Relaxed structures: WIr

In WIr, every Ir atom was replaced by Cu or Ge. Each began in the structure of WIr, and the atoms and the lattice relaxed within its symmetry.

WCu (Pmma), unstable to distortion according to a learned potential, relaxed in PBE (CP2K):
{"group": "Pmma", "cell": {"a": 4.39, "b": 2.708, "c": 4.756}, "sites": [["Cu", "2f", 0.25, 0.5, 0.3515], ["W", "2e", 0.25, 0, 0.8407]]}

WGe (Pmma), unstable to distortion according to a learned potential, relaxed in PBEsol (VASP):
{"group": "Pmma", "cell": {"a": 4.398, "b": 3.105, "c": 4.373}, "sites": [["Ge", "2f", 0.25, 0.5, 0.2458], ["W", "2e", 0.25, 0, 0.7446]]}

WGe (Pmma), unstable to distortion according to a learned potential, relaxed in PBE (CP2K):
{"group": "Pmma", "cell": {"a": 4.454, "b": 3.153, "c": 4.415}, "sites": [["Ge", "2f", 0.25, 0.5, 0.2394], ["W", "2e", 0.25, 0, 0.7362]]}

WCu (Pmma), held on the lattice of WIr, relaxed in PBE (CP2K):
{"group": "Pmma", "cell": {"a": 4.472, "b": 2.778, "c": 4.845}, "sites": [["Cu", "2f", 0.25, 0.5, 0.3526], ["W", "2e", 0.25, 0, 0.8438]]}
